Relaxed structures: LiGaCl4

Hydrostatic pressure was applied to LiGaCl4. The atoms and the lattice relaxed at each pressure.

LiGaCl4 (I-4), relaxed in PBEsol (GPAW) (doubtful: two programs disagree under PBEsol):
{"group": "I-4", "cell": {"a": 5.668, "c": 9.945}, "sites": [["Cl", "8g", 0.2248, 0.7301, 0.6245], ["Ga", "2d", 0, 0.5, 0.75], ["Li", "2a", 0, 0, 0]]}

LiGaCl4 (I-4), relaxed in WC (Quantum ESPRESSO):
{"group": "I-4", "cell": {"a": 6.016, "c": 9.631}, "sites": [["Cl", "8g", 0.2043, 0.2781, 0.8777], ["Ga", "2d", 0, 0.5, 0.75], ["Li", "2a", 0, 0, 0]]}

LiGaCl4 (I-4), at 0.5 GPa, relaxed in HSE06 (VASP) (doubtful: two programs disagree under PBEsol):
{"group": "I-4", "cell": {"a": 5.631, "c": 10.13}, "sites": [["Cl", "8g", 0.2239, 0.2725, 0.8728], ["Ga", "2d", 0, 0.5, 0.75], ["Li", "2a", 0, 0, 0]]}

LiGaCl4 (I-4), at 0.5 GPa, relaxed in PBEsol (GPAW) (doubtful: two programs disagree under PBEsol):
{"group": "I-4", "cell": {"a": 5.407, "c": 10.173}, "sites": [["Cl", "8g", 0.2285, 0.7456, 0.6263], ["Ga", "2d", 0, 0.5, 0.75], ["Li", "2a", 0, 0, 0]]}

LiGaCl4 (I-4), at 0.5 GPa, relaxed in r2SCAN (VASP) (doubtful: two programs disagree under PBEsol):
{"group": "I-4", "cell": {"a": 5.415, "c": 10.26}, "sites": [["Cl", "8g", 0.2295, 0.7386, 0.6278], ["Ga", "2d", 0, 0.5, 0.75], ["Li", "2a", 0, 0, 0]]}

LiGaCl4 (I-4), at 1 GPa, relaxed in HSE06 (VASP) (doubtful: two programs disagree under PBEsol):
{"group": "I-4", "cell": {"a": 5.458, "c": 10.206}, "sites": [["Cl", "8g", 0.2293, 0.7349, 0.6277], ["Ga", "2d", 0, 0.5, 0.75], ["Li", "2a", 0, 0, 0]]}

LiGaCl4 (I-4), at 1 GPa, relaxed in PBEsol (GPAW) (doubtful: two programs disagree under PBEsol):
{"group": "I-4", "cell": {"a": 5.281, "c": 10.217}, "sites": [["Cl", "8g", 0.231, 0.7535, 0.6267], ["Ga", "2d", 0, 0.5, 0.75], ["Li", "2a", 0, 0, 0]]}

LiGaCl4 (I-4), at 1 GPa, relaxed in r2SCAN (VASP) (doubtful: two programs disagree under PBEsol):
{"group": "I-4", "cell": {"a": 5.297, "c": 10.285}, "sites": [["Cl", "8g", 0.2314, 0.746, 0.628], ["Ga", "2d", 0, 0.5, 0.75], ["Li", "2a", 0, 0, 0]]}

LiGaCl4 (I-4), at 2 GPa, relaxed in HSE06 (VASP) (doubtful: two programs disagree under PBEsol):
{"group": "I-4", "cell": {"a": 5.257, "c": 10.237}, "sites": [["Cl", "8g", 0.2324, 0.7476, 0.6279], ["Ga", "2d", 0, 0.5, 0.75], ["Li", "2a", 0, 0, 0]]}

LiGaCl4 (I-4), at 2 GPa, relaxed in PBEsol (GPAW) (doubtful: two programs disagree under PBEsol):
{"group": "I-4", "cell": {"a": 5.136, "c": 10.193}, "sites": [["Cl", "8g", 0.2346, 0.7629, 0.6268], ["Ga", "2d", 0, 0.5, 0.75], ["Li", "2a", 0, 0, 0]]}

LiGaCl4 (I-4), at 2 GPa, relaxed in r2SCAN (VASP) (doubtful: two programs disagree under PBEsol):
{"group": "I-4", "cell": {"a": 5.176, "c": 10.226}, "sites": [["Cl", "8g", 0.2339, 0.754, 0.6277], ["Ga", "2d", 0, 0.5, 0.75], ["Li", "2a", 0, 0, 0]]}

LiGaCl4 (I-4), at 2 GPa, relaxed in WC (Quantum ESPRESSO):
{"group": "I-4", "cell": {"a": 5.167, "c": 10.118}, "sites": [["Cl", "8g", 0.2325, 0.7577, 0.6269], ["Ga", "2d", 0, 0.5, 0.75], ["Li", "2a", 0, 0, 0]]}
